Relaxed structures: CdP2

In CdP2, one P atom in 16 (site 1 of 2) was replaced by Li, Fe or Cu. All runs used one cell of 24 atoms, in which the atoms and the lattice relaxed.

Li substituting for P (site 1 of 2) in CdP2 (Pna21), 1 in 16, relaxed in r2SCAN (VASP):
24
Lattice="-0.0617 5.3844 5.1984 -0.105 -5.4175 5.2295 10.0256 0.0404 -0.1561" pbc="T T T"
P 3.747 0.373 0.658
P 9.867 -1.486 1.648
P 4.858 -1.144 1.719
Cd 8.424 0.577 2.333
Cd 3.417 2.278 2.398
P 1.06 -2.549 3.345
P 6.132 -0.238 3.279
P 1.158 2.868 3.255
P 4.947 1.29 4.25
P 4.961 -4.181 4.343
P -0.07 -4.01 4.48
Cd 6.437 -2.116 5.048
Cd 6.39 3.251 5.147
Cd 1.456 4.704 5.053
Cd 1.656 -1.02 5.285
Li 0.712 1.884 5.38
P 8.715 -2.945 5.848
P 3.709 0.388 5.836
P 8.563 2.337 5.947
P 9.858 -1.419 6.89
P 4.834 -1.172 6.866
Cd 8.242 0.594 7.731
Cd 3.374 2.198 7.727
P 6.021 -0.341 8.525

Li substituting for P (site 1 of 2) in CdP2 (Pna21), 1 in 16, relaxed in PBEsol (VASP):
24
Lattice="-0.0974 5.2847 5.1447 -0.0928 -5.3683 5.2293 9.8344 -0.0031 -0.1813" pbc="T T T"
P 3.646 0.312 0.622
P 9.655 -1.485 1.66
P 4.862 -1.137 1.687
Cd 3.22 2.174 2.348
Cd 8.572 0.736 2.602
P 0.93 2.641 3.224
P 1.061 -2.576 3.31
P 6.113 -0.187 3.252
P 4.813 1.284 4.164
P 4.853 -4.163 4.314
P 9.737 -4.045 4.25
Cd 6.278 -2.087 4.977
Cd 6.283 3.17 5.046
Cd 1.321 4.539 5.01
Cd 1.587 -1.062 5.238
Li 0.925 1.807 5.62
P 8.484 -3.02 5.768
P 3.569 0.399 5.761
P 8.424 2.202 5.817
P 9.616 -1.481 6.801
P 4.622 -1.233 6.772
Cd 7.999 0.514 7.593
Cd 3.334 2.173 7.654
P 5.846 -0.435 8.427

Fe substituting for P (site 1 of 2) in CdP2 (Pna21), 1 in 16, spin-polarized, relaxed in r2SCAN (VASP):
24
Lattice="-0.0698 5.361 5.1843 -0.1089 -5.4255 5.2511 9.985 0.0354 -0.1694" pbc="T T T"
P 3.791 0.288 0.687
P 9.822 -1.583 1.624
P 4.903 -1.219 1.765
Cd 3.538 2.184 2.388
Cd 8.668 0.636 2.726
P 1.308 3.009 3.161
P 6.192 -0.287 3.296
P 1.096 -2.48 3.398
P 4.951 1.185 4.288
P 4.945 -4.228 4.372
P -0.007 -3.989 4.516
Fe 0.144 2.071 4.809
Cd 6.458 -2.174 5.068
Cd 1.261 -0.48 5.05
Cd 6.314 3.199 5.084
Cd 1.462 4.72 5.116
P 3.65 0.305 5.841
P 8.698 -3.07 5.917
P 8.42 2.216 6.056
P 9.82 -1.453 6.824
P 4.814 -1.231 6.845
Cd 3.337 2.11 7.721
Cd 8.28 0.39 7.839
P 5.985 -0.402 8.523

Fe substituting for P (site 1 of 2) in CdP2 (Pna21), 1 in 16, spin-polarized, relaxed in PBEsol (VASP):
24
Lattice="-0.0605 5.3143 5.1241 -0.1173 -5.3908 5.2028 9.8806 0.0521 -0.1684" pbc="T T T"
P 3.742 0.293 0.685
P 9.703 -1.581 1.576
P 4.873 -1.222 1.748
Cd 3.493 2.17 2.364
Cd 8.685 0.703 2.83
P 1.269 2.956 3.139
P 6.182 -0.281 3.264
P 1.085 -2.46 3.367
P 4.901 1.183 4.23
P 4.878 -4.173 4.323
P -0.022 -3.993 4.463
Cd 1.184 -0.43 4.949
Fe 0.231 2.118 4.862
Cd 6.391 -2.157 5.014
Cd 6.25 3.178 5.002
Cd 1.457 4.674 5.063
P 3.562 0.316 5.761
P 8.583 -3.079 5.888
P 8.324 2.158 5.942
P 9.713 -1.426 6.729
P 4.728 -1.235 6.75
Cd 3.301 2.099 7.621
Cd 8.182 0.38 7.744
P 5.915 -0.411 8.419

Cu substituting for P (site 1 of 2) in CdP2 (Pna21), 1 in 16, relaxed in r2SCAN (VASP):
24
Lattice="-0.075 5.3217 5.2549 -0.1153 -5.3605 5.2947 9.9779 0.0372 -0.1805" pbc="T T T"
P 3.79 0.28 0.686
P 9.842 -1.499 1.668
P 4.931 -1.199 1.773
Cd 3.504 2.169 2.401
Cd 8.463 0.568 2.473
P 1.273 2.89 3.235
P 6.147 -0.263 3.359
P 1.099 -2.388 3.462
P 4.931 1.237 4.338
P 4.937 -4.172 4.417
P 0.019 -3.923 4.569
Cu -0.076 1.945 4.635
Cd 6.428 -2.127 5.138
Cd 1.353 -0.512 5.238
Cd 6.399 3.169 5.188
Cd 1.454 4.603 5.179
P 8.701 -2.966 5.925
P 3.679 0.369 5.941
P 8.537 2.204 6.114
P 9.817 -1.415 6.941
P 4.822 -1.186 6.945
Cd 3.327 2.15 7.844
Cd 8.271 0.459 7.933
P 5.992 -0.373 8.638

Cu substituting for P (site 1 of 2) in CdP2 (Pna21), 1 in 16, relaxed in PBEsol (VASP):
24
Lattice="-0.0751 5.2769 5.2203 -0.1235 -5.3179 5.2622 9.9019 0.0448 -0.1887" pbc="T T T"
P 3.744 0.279 0.68
P 9.761 -1.473 1.639
P 4.901 -1.207 1.753
Cd 3.485 2.152 2.373
Cd 8.418 0.58 2.481
P 1.279 2.875 3.206
P 6.121 -0.268 3.339
P 1.1 -2.359 3.446
P 4.889 1.242 4.296
P 4.884 -4.122 4.38
P 0.017 -3.909 4.543
Cu -0.065 1.939 4.613
Cd 6.373 -2.114 5.099
Cd 6.353 3.143 5.142
Cd 1.437 4.55 5.147
Cd 1.304 -0.473 5.185
P 8.615 -2.948 5.893
P 3.62 0.381 5.895
P 8.46 2.167 6.073
P 9.731 -1.371 6.882
P 4.775 -1.187 6.88
Cd 3.294 2.134 7.784
Cd 8.195 0.456 7.893
P 5.945 -0.381 8.581
